Relaxed structures: AsOFCl2

Hydrostatic pressure was applied to AsOFCl2. The atoms and the lattice relaxed at each pressure.

AsOFCl2 (P21/c), relaxed in HSE06+D3 (VASP):
{"group": "P2_1/c", "cell": {"a": 9.926, "b": 5.604, "c": 9.787, "beta": 116.89}, "sites": [["As", "4e", 0.2271, 0.1317, 0.0455], ["Cl", "4e", 0.186, 0.5953, 0.3619], ["Cl", "4e", 0.4354, 0.2016, 0.5999], ["F", "4e", 0.1049, 0.1378, 0.4614], ["O", "4e", 0.21, 0.0198, 0.1884]]}

AsOFCl2 (P21/c), at 1 GPa, relaxed in r2SCAN+D3(BJ) (VASP):
{"group": "P2_1/c", "cell": {"a": 9.229, "b": 5.565, "c": 9.046, "beta": 117.15}, "sites": [["As", "4e", 0.2256, 0.1422, 0.0612], ["Cl", "4e", 0.2051, 0.616, 0.385], ["Cl", "4e", 0.4396, 0.1615, 0.6166], ["F", "4e", 0.0783, 0.1527, 0.4504], ["O", "4e", 0.2076, 0.0455, 0.2208]]}

AsOFCl2 (P21/c), at 1 GPa, relaxed in rev-vdW-DF2 (VASP):
{"group": "P2_1/c", "cell": {"a": 9.372, "b": 5.564, "c": 9.113, "beta": 117.37}, "sites": [["As", "4e", 0.2313, 0.139, 0.0626], ["Cl", "4e", 0.1931, 0.618, 0.3764], ["Cl", "4e", 0.4523, 0.1835, 0.6155], ["F", "4e", 0.0913, 0.1374, 0.4592], ["O", "4e", 0.2145, 0.0426, 0.2239]]}

AsOFCl2 (P21/c), at 1 GPa, relaxed in HSE06+D3 (VASP):
{"group": "P2_1/c", "cell": {"a": 9.549, "b": 5.474, "c": 9.427, "beta": 116.88}, "sites": [["As", "4e", 0.2273, 0.1381, 0.0487], ["Cl", "4e", 0.1895, 0.6002, 0.3632], ["Cl", "4e", 0.4436, 0.1912, 0.6075], ["F", "4e", 0.1003, 0.1277, 0.4588], ["O", "4e", 0.2065, 0.0273, 0.1963]]}

AsOFCl2 (P21/c), at 2 GPa, relaxed in r2SCAN+D3(BJ) (VASP):
{"group": "P2_1/c", "cell": {"a": 8.977, "b": 5.536, "c": 8.865, "beta": 117.1}, "sites": [["As", "4e", 0.2222, 0.1481, 0.0614], ["Cl", "4e", 0.2189, 0.6128, 0.3901], ["Cl", "4e", 0.4353, 0.1366, 0.6229], ["F", "4e", 0.0653, 0.1581, 0.4417], ["O", "4e", 0.2009, 0.0483, 0.2221]]}

AsOFCl2 (P21/c), at 2 GPa, relaxed in rev-vdW-DF2 (VASP):
{"group": "P2_1/c", "cell": {"a": 9.027, "b": 5.567, "c": 8.88, "beta": 116.96}, "sites": [["As", "4e", 0.2245, 0.1457, 0.0646], ["Cl", "4e", 0.2194, 0.6184, 0.3906], ["Cl", "4e", 0.4382, 0.1358, 0.6239], ["F", "4e", 0.0636, 0.1614, 0.4433], ["O", "4e", 0.2056, 0.0479, 0.229]]}

AsOFCl2 (P21/c), at 2 GPa, relaxed in HSE06+D3 (VASP):
{"group": "P2_1/c", "cell": {"a": 9.306, "b": 5.416, "c": 9.218, "beta": 117.26}, "sites": [["As", "4e", 0.2244, 0.1438, 0.0509], ["Cl", "4e", 0.2036, 0.6098, 0.3738], ["Cl", "4e", 0.4404, 0.1639, 0.6141], ["F", "4e", 0.0855, 0.1352, 0.4467], ["O", "4e", 0.2013, 0.0376, 0.2022]]}

AsOFCl2 (P21/c), at 4 GPa, relaxed in r2SCAN+D3(BJ) (VASP):
{"group": "P2_1/c", "cell": {"a": 8.454, "b": 5.604, "c": 8.502, "beta": 115.83}, "sites": [["As", "4e", 0.219, 0.1529, 0.0713], ["Cl", "4e", 0.2349, 0.6047, 0.402], ["Cl", "4e", 0.4282, 0.1092, 0.6302], ["F", "4e", 0.0396, 0.1833, 0.4428], ["O", "4e", 0.2015, 0.0521, 0.2413]]}

AsOFCl2 (P21/c), at 4 GPa, relaxed in rev-vdW-DF2 (VASP):
{"group": "P2_1/c", "cell": {"a": 8.415, "b": 5.651, "c": 8.474, "beta": 115.09}, "sites": [["As", "4e", 0.2201, 0.1512, 0.0763], ["Cl", "4e", 0.2377, 0.6067, 0.4033], ["Cl", "4e", 0.429, 0.1043, 0.6324], ["F", "4e", 0.0332, 0.192, 0.4469], ["O", "4e", 0.206, 0.0508, 0.2511]]}
